Relaxed structures: Ti2Te2P

Sheets with different numbers of (0001) layers were taken from layered Ti2Te2P, stacked as in the bulk. Indices refer to the conventional cell of the ordered crystal (R-3m). Each sheet stands free in vacuum, and its atoms and in-plane lattice relaxed.

Ti2Te2P (R-3m), relaxed in PBE+D3(BJ) (VASP):
{"group": "R-3m", "cell": {"a": 3.594, "c": 27.706}, "sites": [["P", "3a", 0, 0, 0], ["Te", "6c", 0, 0, 0.2207], ["Ti", "6c", 0, 0, 0.3805]]}

A sheet of Ti2Te2P (R-3m), 1 layer, relaxed in PBE+D3(BJ) (VASP):
5
Lattice="3.5829 0 0 -1.7915 3.1029 0 0 0 19.2404" pbc="T T F"
Te 0 2.069 6.468
Ti 1.791 1.034 8.308
P 0 0 9.62
Ti 0 2.069 10.933
Te 1.791 1.034 12.772

A sheet of Ti2Te2P (R-3m), 2 layers, relaxed in PBE+D3(BJ) (VASP):
10
Lattice="3.5854 0 0 -1.7927 3.1051 0 0 0 28.4758" pbc="T T F"
Te 0 2.07 6.432
Ti 1.793 1.035 8.276
P 0 0 9.584
Ti 0 2.07 10.9
Te 1.793 1.035 12.717
Te 0 0 15.759
Ti 0 2.07 17.576
P 1.793 1.035 18.892
Ti 0 0 20.2
Te 0 2.07 22.043
